Relaxed structures: HfZrSi2O8

In HfZrSi2O8, one Si atom in 6 (site 1 of 2) was replaced by Al, Sb or Bi. All runs used one cell of 36 atoms, in which the atoms and the lattice relaxed.

Sb substituting for Si (site 1 of 2) in HfZrSi2O8 (I-4m2), 1 in 6, spin-polarized, relaxed in PBEsol (VASP):
36
Lattice="-6.6076 -0.0328 -0.0615 -0.0328 -6.6072 -0.0602 3.4053 3.4032 9.2087" pbc="T T T"
Si -3.311 -3.346 -0.06
O -4.704 -0.428 0.066
O -2.152 -0.042 0.293
O -4.526 -3.337 1.055
O -2.109 -3.299 1.069
Zr -0.024 -3.275 1.503
Sb -3.617 0.313 1.504
O 0.005 -5.38 1.89
O 0 -1.189 1.936
O -3.252 -1.152 2.714
O -2.898 -5.205 2.876
Hf -3.28 -3.178 3.082
Si 0.048 0.012 3.066
O 1.253 -3.27 3.453
O -1.192 -3.196 3.461
O 1.307 0.082 4.136
O -1.104 -0.031 4.235
Si 0.034 -3.248 4.543
Zr -3.199 0.071 4.63
O -3.303 -2.028 4.947
O -3.352 -4.46 5.009
O 0.015 -4.494 5.614
O 0.082 -2.039 5.658
Si -3.308 -3.227 6.047
Hf 0.078 0.028 6.108
O -2.008 0.058 6.54
O 2.145 0.024 6.556
O -2.075 -3.184 7.083
O 2.1 -3.2 7.208
Zr 0 -3.302 7.523
Si -3.254 0.038 7.611
O 0.137 1.211 7.981
O 0.024 -1.2 8.077
O -3.232 -1.181 8.701
O -3.306 1.265 8.693
Hf 3.248 -3.223 9.074

Bi substituting for Si (site 1 of 2) in HfZrSi2O8 (I-4m2), 1 in 6, spin-polarized, relaxed in PBEsol (VASP):
36
Lattice="-6.6129 -0.041 0.0668 -0.041 -6.6138 0.0656 3.2331 3.2353 9.1349" pbc="T T T"
O -1.911 -6.147 0.124
O -4.463 0.037 0.306
O -4.553 -3.353 1.192
O -2.132 -3.284 1.166
Zr -0.021 -3.342 1.566
Bi -2.907 -0.454 1.565
O -0.053 -5.422 2.007
O -0.081 -1.23 1.964
O -3.441 -5.514 2.891
O -3.828 -1.493 3.071
Si -0.056 -0.007 3.078
Hf -3.399 -3.517 3.247
O 1.12 -3.43 3.542
O -1.324 -3.35 3.53
O -1.334 -0.088 4.131
O 1.076 0.038 4.264
Si -0.107 -3.368 4.626
Zr -3.438 -0.108 4.714
O -3.372 -4.62 5.108
O -3.309 -2.177 5.177
O -0.157 -4.575 5.748
O -0.082 -2.115 5.693
Hf -0.101 -0.028 6.133
Si -3.369 -3.415 6.199
O -2.168 -0.013 6.583
O 1.985 -0.047 6.573
O 2.007 -3.435 7.155
O -2.163 -3.413 7.288
Zr -0.063 -3.304 7.618
Si -3.375 -0.063 7.706
O -0.168 -1.205 8.001
O -0.041 1.206 8.136
O -3.311 -1.291 8.789
O -3.392 1.154 8.803
Hf -3.267 -3.385 9.149
Si -0.122 -0.073 9.188
